Relaxed structures: Na3MgHP2O8

One point defect at a time was put into Na3MgHP2O8: Na vacancy (3-fold site); P vacancy. The perfect cell has 45 atoms. Its lattice was held, and the atoms relaxed.

Na3MgHP2O8 (P-1), relaxed in r2SCAN:
{"group": "P-1", "cell": {"a": 5.148, "b": 5.196, "c": 6.806, "alpha": 90.41, "beta": 91.76, "gamma": 117.17}, "sites": [["H", "1c", 0, 0.5, 0], ["Mg", "1b", 0, 0, 0.5], ["Na", "1a", 0, 0, 0], ["Na", "2i", 0.3379, 0.7032, 0.713], ["O", "2i", 0.2113, 0.3177, 0.2887], ["O", "2i", 0.2146, 0.783, 0.4006], ["O", "2i", 0.2414, 0.6864, 0.0428], ["O", "2i", 0.327, 0.2077, 0.7274], ["P", "2i", 0.3384, 0.6451, 0.2568]]}

Na3MgHP2O8 (P-1), relaxed in PBEsol:
{"group": "P-1", "cell": {"a": 5.17, "b": 5.218, "c": 6.833, "alpha": 90.31, "beta": 91.91, "gamma": 117.27}, "sites": [["H", "1c", 0, 0.5, 0], ["Mg", "1b", 0, 0, 0.5], ["Na", "1a", 0, 0, 0], ["Na", "2i", 0.3394, 0.7027, 0.713], ["O", "2i", 0.2102, 0.3171, 0.289], ["O", "2i", 0.2141, 0.7833, 0.4013], ["O", "2i", 0.2413, 0.6874, 0.0431], ["O", "2i", 0.3268, 0.2071, 0.7265], ["P", "2i", 0.3378, 0.6454, 0.2575]]}

A neutral Na vacancy (3-fold site) in Na3MgHP2O8 (P-1), 45-atom cell, spin-polarized, relaxed in r2SCAN:
44
Lattice="-2.5644 -4.4717 -6.7945 2.1925 -4.7749 6.7988 -5.3436 -0.1769 6.8111" pbc="T T T"
Mg -2.667 -4.529 -3.375
O -3.026 -6.058 -1.916
O -1.508 -3.688 -1.848
O -2.413 -7.83 -0.258
O -4.716 -3.175 -0.309
Na -2.81 -4.62 0.011
H -1.41 -6.822 0.056
O -0.688 -6.106 0.271
P -5.401 -6.314 1.738
P -0.203 -6.312 1.792
P -2.594 -1.69 1.789
O -4.016 -5.655 1.878
Na -5.24 -3.342 1.905
O -1.22 -1.042 1.934
Na -2.903 -7.874 1.96
O -0.102 -7.826 1.989
Na -0.135 -3.314 1.989
O -2.525 -3.212 1.956
O -6.376 -5.698 2.74
O -1.247 -5.664 2.661
O -3.619 -1.075 2.726
Mg -2.833 -4.749 3.428
O -2.168 -8.392 4.05
O -4.512 -3.768 4.086
O 0.65 -3.675 4.095
Na -5.623 -6.175 4.819
O -3.274 -6.232 4.82
O -5.565 -1.628 4.831
O -1.765 -3.709 4.907
Na -2.859 -1.456 4.888
O -4.488 -8.409 4.959
P -5.521 -3.136 5.043
P -3.093 -7.743 5.078
P -0.356 -3.121 5.102
O -4.977 -3.373 6.524
H -1.476 -6.897 6.756
Na -2.884 -4.811 6.788
Na 2.065 -4.83 6.775
H -4.277 -2.602 6.773
O -0.854 -6.163 7.096
O -3.381 -1.607 7.101
O -4.187 -5.8 8.685
O -2.723 -3.365 8.771
Mg -3.089 -4.884 10.222

A neutral Na vacancy (3-fold site) in Na3MgHP2O8 (P-1), 45-atom cell, spin-polarized, relaxed in PBEsol:
44
Lattice="-2.5621 -4.4861 -6.8184 2.1964 -4.7907 6.8207 -5.3753 -0.1712 6.8447" pbc="T T T"
Mg -2.669 -4.54 -3.381
O -3.022 -6.063 -1.927
O -1.497 -3.703 -1.858
O -2.396 -7.839 -0.263
O -4.715 -3.169 -0.303
H -1.45 -6.891 0.036
Na -2.792 -4.626 0.015
O -0.696 -6.142 0.263
P -5.42 -6.334 1.761
P -0.212 -6.331 1.783
P -2.623 -1.688 1.8
O -4.036 -5.659 1.885
Na -5.275 -3.338 1.928
O -1.239 -1.033 1.942
Na -2.913 -7.9 1.97
O -0.109 -7.853 2.002
Na -0.147 -3.326 1.986
O -2.542 -3.218 1.981
O -1.26 -5.671 2.655
O -6.411 -5.71 2.752
O -3.643 -1.071 2.758
Mg -2.839 -4.756 3.451
O -2.169 -8.417 4.067
O -4.523 -3.777 4.104
O 0.659 -3.68 4.101
Na -5.639 -6.19 4.846
O -3.288 -6.246 4.831
O -1.766 -3.72 4.931
O -5.584 -1.627 4.854
Na -2.857 -1.461 4.904
O -4.497 -8.445 4.991
P -3.103 -7.761 5.096
P -5.53 -3.143 5.08
P -0.355 -3.119 5.108
O -4.981 -3.372 6.556
H -1.55 -6.956 6.795
Na 2.054 -4.855 6.792
Na -2.91 -4.821 6.807
H -4.241 -2.553 6.822
O -0.899 -6.188 7.135
O -3.406 -1.626 7.129
O -4.217 -5.814 8.723
O -2.739 -3.376 8.82
Mg -3.115 -4.899 10.269

A neutral P vacancy in Na3MgHP2O8 (P-1), 45-atom cell, spin-polarized, relaxed in r2SCAN:
44
Lattice="-2.5644 -4.4717 -6.7945 2.1925 -4.7749 6.7988 -5.3436 -0.1769 6.8111" pbc="T T T"
Mg -2.681 -4.587 -3.347
O -2.978 -6.077 -1.926
O -1.582 -3.55 -1.798
O -4.79 -3.137 -0.3
Na -2.921 -4.551 -0.016
H -1.645 -6.776 0.235
O -5.908 -6.041 0.376
O -1.04 -6.055 0.654
Na -0.088 -3.808 1.744
P -2.512 -1.751 1.804
Na -2.86 -8.047 1.917
P -5.325 -6.267 1.853
O -3.961 -5.573 1.885
Na -5.494 -3.101 1.896
O -1.153 -1.077 1.881
O -0.242 -7.846 1.961
O -0.914 -6.601 2.021
O -2.414 -3.276 1.986
O -6.304 -5.633 2.821
O -3.508 -1.107 2.758
Mg -3.072 -4.561 3.456
O 0.499 -3.823 3.981
O -4.646 -3.627 3.995
O -2.154 -8.369 4.086
Na -0.43 -6.139 4.689
O -3.148 -6.163 4.765
O -4.533 -8.28 4.944
O -1.823 -3.713 4.869
O -5.63 -1.537 4.942
Na -2.824 -1.44 4.905
Na -5.631 -6.072 5.018
P -0.391 -3.145 5.029
P -3.115 -7.687 5.061
P -5.533 -3.067 5.101
O 0.133 -3.448 6.449
O -4.884 -3.396 6.467
Na -2.873 -4.719 6.772
Na 2.104 -4.731 6.8
H -1.613 -6.967 6.87
H -4.012 -2.335 6.915
O -0.86 -6.276 7.117
O -3.83 -5.694 8.64
O -2.613 -3.302 8.833
Mg -3.033 -4.828 10.272

A neutral P vacancy in Na3MgHP2O8 (P-1), 45-atom cell, spin-polarized, relaxed in PBEsol:
44
Lattice="-2.5621 -4.4861 -6.8184 2.1964 -4.7907 6.8207 -5.3753 -0.1712 6.8447" pbc="T T T"
Mg -2.681 -4.617 -3.341
O -3.056 -6.075 -1.901
O -1.574 -3.583 -1.808
O -4.758 -3.13 -0.316
Na -2.9 -4.582 0.021
H -3.828 -2.24 0.061
H -1.677 -6.896 0.23
O -5.957 -6.047 0.402
O -1.018 -6.112 0.572
Na -0.048 -3.706 1.799
P -2.51 -1.757 1.826
Na -2.917 -8.09 1.937
O -0.277 -7.913 1.855
O -0.621 -6.584 1.915
P -5.359 -6.276 1.87
O -3.977 -5.591 1.908
Na -5.539 -3.029 1.889
O -1.133 -1.088 1.902
O -2.408 -3.291 2.021
O -3.497 -1.096 2.791
O -6.329 -5.644 2.867
Mg -3.106 -4.568 3.48
O -4.663 -3.589 3.998
O -2.091 -8.282 4.06
O 0.552 -3.758 4.054
O -3.228 -6.163 4.803
Na -0.446 -6.131 4.764
O -4.486 -8.378 4.946
O -1.816 -3.779 4.894
Na -5.658 -6.163 5.035
O -5.701 -1.525 4.957
Na -2.88 -1.452 4.952
P -3.104 -7.696 5.059
P -5.567 -3.059 5.113
P -0.412 -3.137 5.073
O -4.901 -3.36 6.492
O 0.094 -3.432 6.517
Na 2.091 -4.787 6.784
Na -2.953 -4.79 6.859
H -4.082 -2.373 6.928
O -0.856 -6.306 7.161
O -3.98 -5.675 8.705
O -2.651 -3.307 8.878
Mg -3.074 -4.867 10.272
